Relaxed structures: CdSnAs2

In CdSnAs2, one Sn atom in 8 was replaced by Ga or Ge. All runs used one cell of 32 atoms, in which the atoms and the lattice relaxed.

Ge substituting for Sn in CdSnAs2 (I-42d), 1 in 8, relaxed in r2SCAN (VASP):
{"group": "I-4", "cell": {"a": 8.677, "c": 23.834}, "sites": [["As", "8g", 0.0017, 0.7649, 0.5582], ["As", "8g", 0.0018, 0.2497, 0.3115], ["As", "8g", 0.0025, 0.752, 0.0626], ["As", "8g", 0.0028, 0.2562, 0.815], ["Cd", "4e", 0, 0, 0.2464], ["Cd", "4f", 0, 0.5, 0.5003], ["Cd", "8g", 0.2465, 0.2466, 0.6236], ["Ge", "2b", 0, 0, 0.5], ["Sn", "2a", 0, 0, 0], ["Sn", "2c", 0, 0.5, 0.25], ["Sn", "2d", 0, 0.5, 0.75], ["Sn", "8g", 0.2458, 0.2464, 0.3764]]}

Ge substituting for Sn in CdSnAs2 (I-42d), 1 in 8, relaxed in PBEsol (VASP):
{"group": "I-4", "cell": {"a": 8.631, "c": 23.771}, "sites": [["As", "8g", 0.0004, 0.2481, 0.3115], ["As", "8g", 0.0004, 0.7632, 0.5583], ["As", "8g", 0.0008, 0.7504, 0.0626], ["As", "8g", 0.001, 0.2545, 0.8149], ["Cd", "4e", 0, 0, 0.2464], ["Cd", "4f", 0, 0.5, 0.5003], ["Cd", "8g", 0.2463, 0.2465, 0.6236], ["Ge", "2b", 0, 0, 0.5], ["Sn", "2a", 0, 0, 0], ["Sn", "2c", 0, 0.5, 0.25], ["Sn", "2d", 0, 0.5, 0.75], ["Sn", "8g", 0.246, 0.2465, 0.3763]]}
